Relaxed structures: TaNbN2

One point defect at a time was put into TaNbN2: N vacancy (next to 6 Nb); Nb vacancy; Ta vacancy. The perfect cell has 32 atoms. Its lattice was held, and the atoms relaxed.

A neutral N vacancy (next to 6 Nb) in TaNbN2 (P-3m1), 32-atom cell, relaxed in PBEsol (VASP):
{"group": "P-3m1", "cell": {"a": 5.903, "c": 11.074}, "sites": [["N", "1a", 0, 0, 0], ["N", "2c", 0, 0, 0.2521], ["N", "3e", 0, 0.5, 0], ["N", "3f", 0, 0.5, 0.5], ["N", "6i", 0.0034, 0.5017, 0.2493], ["Nb", "2d", "1/3", "2/3", 0.377], ["Nb", "6i", 0.1678, 0.3355, 0.6219], ["Ta", "2d", "1/3", "2/3", 0.8722], ["Ta", "6i", 0.1668, 0.3335, 0.1265]]}

A neutral Nb vacancy in TaNbN2 (P-3m1), 32-atom cell, relaxed in PBEsol (VASP):
{"group": "P3m1", "cell": {"a": 5.903, "c": 11.074}, "sites": [["N", "1c", "2/3", "1/3", 0.0025], ["N", "1c", "2/3", "1/3", 0.2528], ["N", "1c", "2/3", "1/3", 0.4965], ["N", "1c", "2/3", "1/3", 0.748], ["N", "3d", 0.1648, 0.3296, 0.0012], ["N", "3d", 0.165, 0.3299, 0.7492], ["N", "3d", 0.1715, 0.343, 0.2494], ["N", "3d", 0.1717, 0.3434, 0.5002], ["Nb", "1b", "1/3", "2/3", 0.6242], ["Nb", "3d", 0.0095, 0.5047, 0.3755], ["Nb", "3d", 0.3314, 0.1657, 0.6183], ["Ta", "1a", 0, 0, 0.8744], ["Ta", "1b", "1/3", "2/3", 0.1257], ["Ta", "3d", 0.3311, 0.1656, 0.1317], ["Ta", "3d", 0.5001, 0.0002, 0.8744]]}

A neutral Ta vacancy in TaNbN2 (P-3m1), 32-atom cell, relaxed in PBEsol (VASP):
{"group": "P3m1", "cell": {"a": 5.903, "c": 11.074}, "sites": [["N", "1b", "1/3", "2/3", 0.0045], ["N", "1b", "1/3", "2/3", 0.2448], ["N", "1b", "1/3", "2/3", 0.4968], ["N", "1b", "1/3", "2/3", 0.7537], ["N", "3d", 0.3289, 0.1645, 0.752], ["N", "3d", 0.3293, 0.1646, 0.4985], ["N", "3d", 0.3438, 0.1719, 0.0001], ["N", "3d", 0.3441, 0.172, 0.2495], ["Nb", "1a", 0, 0, 0.6244], ["Nb", "1c", "2/3", "1/3", 0.3754], ["Nb", "3d", 0.0005, 0.5002, 0.6244], ["Nb", "3d", 0.1657, 0.3313, 0.3692], ["Ta", "1c", "2/3", "1/3", 0.8745], ["Ta", "3d", 0.1656, 0.3311, 0.8808], ["Ta", "3d", 0.5066, 0.0133, 0.1255]]}
